Relaxed structures: BaO2

Hydrostatic pressure was applied to BaO2. The atoms and the lattice relaxed at each pressure.

BaO2 (Pnma), at 1.5 GPa, relaxed in r2SCAN:
{"group": "Pnma", "cell": {"a": 8.534, "b": 5.336, "c": 4.297}, "sites": [["Ba", "4c", 0.1235, 0.25, 0.1577], ["O", "4c", 0.0724, 0.75, 0.3531], ["O", "4c", 0.189, 0.75, 0.1028]]}

BaO2 (Pnma), at 1.5 GPa, relaxed in PBE:
{"group": "Pnma", "cell": {"a": 8.634, "b": 5.363, "c": 4.342}, "sites": [["Ba", "4c", 0.1242, 0.25, 0.1643], ["O", "4c", 0.0661, 0.75, 0.3404], ["O", "4c", 0.1886, 0.75, 0.103]]}

BaO2 (Pnma), at 3 GPa, relaxed in r2SCAN:
{"group": "Pnma", "cell": {"a": 8.478, "b": 5.307, "c": 4.268}, "sites": [["Ba", "4c", 0.123, 0.25, 0.1557], ["O", "4c", 0.0737, 0.75, 0.3569], ["O", "4c", 0.19, 0.75, 0.1038]]}

BaO2 (Pnma), at 3 GPa, relaxed in PBE:
{"group": "Pnma", "cell": {"a": 8.549, "b": 5.337, "c": 4.303}, "sites": [["Ba", "4c", 0.1243, 0.25, 0.1594], ["O", "4c", 0.069, 0.75, 0.3477], ["O", "4c", 0.1899, 0.75, 0.1035]]}

BaO2 (Pnma), at 4.5 GPa, relaxed in r2SCAN:
{"group": "Pnma", "cell": {"a": 8.431, "b": 5.278, "c": 4.242}, "sites": [["Ba", "4c", 0.1224, 0.25, 0.1542], ["O", "4c", 0.0747, 0.75, 0.3598], ["O", "4c", 0.1912, 0.75, 0.105]]}

BaO2 (Pnma), at 4.5 GPa, relaxed in PBE:
{"group": "Pnma", "cell": {"a": 8.485, "b": 5.309, "c": 4.272}, "sites": [["Ba", "4c", 0.1239, 0.25, 0.1567], ["O", "4c", 0.0708, 0.75, 0.3526], ["O", "4c", 0.1908, 0.75, 0.104]]}
